Computed properties of VSn3S8 (R-3m)

This crystal was built from TiSn3S8 (R-3m; itself made from SnS2 by substitution) by replacing Ti by V.

The geometry is from PBE (VASP, 500 eV cutoff) under symmetry constraints. Single-point runs followed with r2SCAN (VASP). Values from the machine-learned potential PET-OMat-S follow a separate relaxation.

Computing times, on virtual CPUs of a shared server
Method | k-points | One run
PBE (VASP) | 6×6×6 | 2.6 min on 8 CPUs
r2SCAN (VASP) | 6×6×6 | 8 min on 8 CPUs
PET-OMat-S | n/a | under 1 s on 1 CPU
One run is the wall time to compute the 12-atom cell from scratch, at fixed geometry with those k-points, plus any analysis of its bands, orbitals and charges, which differs between methods.

The density of states is a broadened average over interpolated bands, and can be 20% or more from the value at the Fermi level itself. The formation energy's elemental references include the S8 molecule. The spins were started parallel, and another order may lie lower.

The crystal is trigonal (R-3m). Its primitive cell in fractional coordinates:
a, b, c = 7.227, 7.227, 7.227 Å; α, β, γ = 62.27°, 62.27°, 62.27°
S 0.7319 0.7319 0.2689
S 0.7509 0.7509 0.7509
S 0.7319 0.2689 0.7319
S 0.2689 0.7319 0.7319
S 0.2681 0.2681 0.7311
S 0.2491 0.2491 0.2491
S 0.2681 0.7311 0.2681
S 0.7311 0.2681 0.2681
V 0.5 0.5 0.5
Sn 0.5 0.5 0
Sn 0.5 0 0.5
Sn 0 0.5 0.5

At 0 K, PET-OMat-S finds no imaginary vibration at the zone centre.

Property | PBE | PET-OMat-S | r2SCAN
Formation energy (eV/atom) | −0.418 | −0.448 | n/a
Spin moment per atom (μB) | 0.08 | n/a | 0.08
Volume per atom (Å³) | 23.37 | 23.37 | n/a
Bulk modulus (GPa) | n/a | 37 | n/a
Density of states within 0.4 eV of E_F (states/eV per atom) | 0.42 | n/a | 0.37

It has no band gap in PBE, and the states at the Fermi level are mainly V d and S p.